Relaxed structures: ScZnSi

One point defect at a time was put into ScZnSi: Zn interstitial; B interstitial; H interstitial. The perfect cell has 36 atoms. Its lattice was held, and the atoms relaxed.

ScZnSi (P-6m2), relaxed in r2SCAN:
{"group": "P-6m2", "cell": {"a": 4.127, "c": 3.332}, "sites": [["Sc", "1a", 0, 0, 0], ["Si", "1d", "1/3", "2/3", 0.5], ["Zn", "1f", "2/3", "1/3", 0.5]]}

ScZnSi (P-6m2), relaxed in PBE:
{"group": "P-6m2", "cell": {"a": 4.168, "c": 3.31}, "sites": [["Sc", "1a", 0, 0, 0], ["Si", "1d", "1/3", "2/3", 0.5], ["Zn", "1f", "2/3", "1/3", 0.5]]}

A neutral Zn interstitial in ScZnSi (P-6m2), 36-atom cell, relaxed in r2SCAN:
{"group": "P-6m2", "cell": {"a": 8.255, "c": 9.995}, "sites": [["Sc", "1e", "2/3", "1/3", 0], ["Sc", "2i", "2/3", "1/3", 0.3287], ["Sc", "3j", 0.1436, 0.2872, 0], ["Sc", "6n", 0.1621, 0.3243, 0.339], ["Si", "1d", "1/3", "2/3", 0.5], ["Si", "2h", "1/3", "2/3", 0.2348], ["Si", "3k", 0.3385, 0.1692, 0.5], ["Si", "6n", 0.3351, 0.1675, 0.1719], ["Zn", "1b", 0, 0, 0.5], ["Zn", "1c", "1/3", "2/3", 0], ["Zn", "2g", 0, 0, 0.1888], ["Zn", "3k", 0.5014, 0.0027, 0.5], ["Zn", "6n", 0.0134, 0.5067, 0.153]]}

A neutral Zn interstitial in ScZnSi (P-6m2), 36-atom cell, relaxed in PBE:
{"group": "P-6m2", "cell": {"a": 8.336, "c": 9.929}, "sites": [["Sc", "1e", "2/3", "1/3", 0], ["Sc", "2i", "2/3", "1/3", 0.329], ["Sc", "3j", 0.1437, 0.2873, 0], ["Sc", "6n", 0.1622, 0.3243, 0.3393], ["Si", "1d", "1/3", "2/3", 0.5], ["Si", "2h", "1/3", "2/3", 0.2384], ["Si", "3k", 0.3383, 0.1692, 0.5], ["Si", "6n", 0.3353, 0.1676, 0.1723], ["Zn", "1b", 0, 0, 0.5], ["Zn", "1c", "1/3", "2/3", 0], ["Zn", "2g", 0, 0, 0.1899], ["Zn", "3k", 0.5013, 0.0025, 0.5], ["Zn", "6n", 0.0135, 0.5068, 0.1537]]}

A neutral B interstitial in ScZnSi (P-6m2), 36-atom cell, relaxed in r2SCAN:
{"group": "Amm2", "cell": {"a": 9.995, "b": 8.255, "c": 14.298}, "sites": [["B", "2a", 0, 0, 0.2087], ["Sc", "2a", 0, 0, 0.0235], ["Sc", "2a", 0, 0, 0.5203], ["Sc", "4c", 0.3319, 0, 0.4916], ["Sc", "4c", 0.3345, 0, 0.9992], ["Sc", "4d", 0, 0.2256, 0.7393], ["Sc", "8f", 0.3343, 0.2455, 0.2553], ["Si", "2b", 0.5, 0, 0.1672], ["Si", "2b", 0.5, 0, 0.6678], ["Si", "4c", 0.1844, 0, 0.6675], ["Si", "4c", 0.1869, 0, 0.1674], ["Si", "4e", 0.5, 0.2472, 0.417], ["Si", "8f", 0.1422, 0.2478, 0.9188], ["Zn", "2b", 0.5, 0, 0.3324], ["Zn", "2b", 0.5, 0, 0.8345], ["Zn", "4c", 0.1449, 0, 0.3318], ["Zn", "4c", 0.1819, 0, 0.8363], ["Zn", "4e", 0.5, 0.2486, 0.5839], ["Zn", "8f", 0.1902, 0.2476, 0.5828]]}

A neutral B interstitial in ScZnSi (P-6m2), 36-atom cell, relaxed in PBE:
{"group": "Amm2", "cell": {"a": 9.929, "b": 8.336, "c": 14.439}, "sites": [["B", "2a", 0, 0, 0.7907], ["Sc", "2a", 0, 0, 0.4791], ["Sc", "2a", 0, 0, 0.9746], ["Sc", "4c", 0.3314, 0, 0.5089], ["Sc", "4c", 0.334, 0, 0.0016], ["Sc", "4d", 0, 0.2266, 0.2618], ["Sc", "8f", 0.3341, 0.2469, 0.7441], ["Si", "2b", 0.5, 0, 0.3322], ["Si", "2b", 0.5, 0, 0.8336], ["Si", "4c", 0.1856, 0, 0.3322], ["Si", "4c", 0.19, 0, 0.8328], ["Si", "4e", 0.5, 0.2473, 0.5829], ["Si", "8f", 0.1389, 0.248, 0.0812], ["Zn", "2b", 0.5, 0, 0.1653], ["Zn", "2b", 0.5, 0, 0.6678], ["Zn", "4c", 0.1454, 0, 0.6682], ["Zn", "4c", 0.1797, 0, 0.1634], ["Zn", "4e", 0.5, 0.2482, 0.4163], ["Zn", "8f", 0.1905, 0.2475, 0.4173]]}

A neutral H interstitial in ScZnSi (P-6m2), 36-atom cell, relaxed in r2SCAN:
{"group": "P-6m2", "cell": {"a": 8.255, "c": 9.995}, "sites": [["H", "1c", "1/3", "2/3", 0], ["Sc", "1a", 0, 0, 0], ["Sc", "2g", 0, 0, 0.3294], ["Sc", "3j", 0.0339, 0.5169, 0], ["Sc", "6n", 0.5068, 0.0136, 0.3323], ["Si", "1f", "2/3", "1/3", 0.5], ["Si", "2i", "2/3", "1/3", 0.1554], ["Si", "3k", 0.1659, 0.3318, 0.5], ["Si", "6n", 0.1657, 0.3314, 0.177], ["Zn", "1d", "1/3", "2/3", 0.5], ["Zn", "2h", "1/3", "2/3", 0.2026], ["Zn", "3k", 0.3319, 0.166, 0.5], ["Zn", "6n", 0.3351, 0.1676, 0.1488]]}

A neutral H interstitial in ScZnSi (P-6m2), 36-atom cell, relaxed in PBE:
{"group": "P-6m2", "cell": {"a": 8.336, "c": 9.929}, "sites": [["H", "1c", "1/3", "2/3", 0], ["Sc", "1a", 0, 0, 0], ["Sc", "2g", 0, 0, 0.3301], ["Sc", "3j", 0.0373, 0.5187, 0], ["Sc", "6n", 0.5075, 0.015, 0.3321], ["Si", "1f", "2/3", "1/3", 0.5], ["Si", "2i", "2/3", "1/3", 0.1449], ["Si", "3k", 0.1661, 0.3323, 0.5], ["Si", "6n", 0.1658, 0.3316, 0.1778], ["Zn", "1d", "1/3", "2/3", 0.5], ["Zn", "2h", "1/3", "2/3", 0.2072], ["Zn", "3k", 0.3321, 0.166, 0.5], ["Zn", "6n", 0.3345, 0.1672, 0.1509]]}
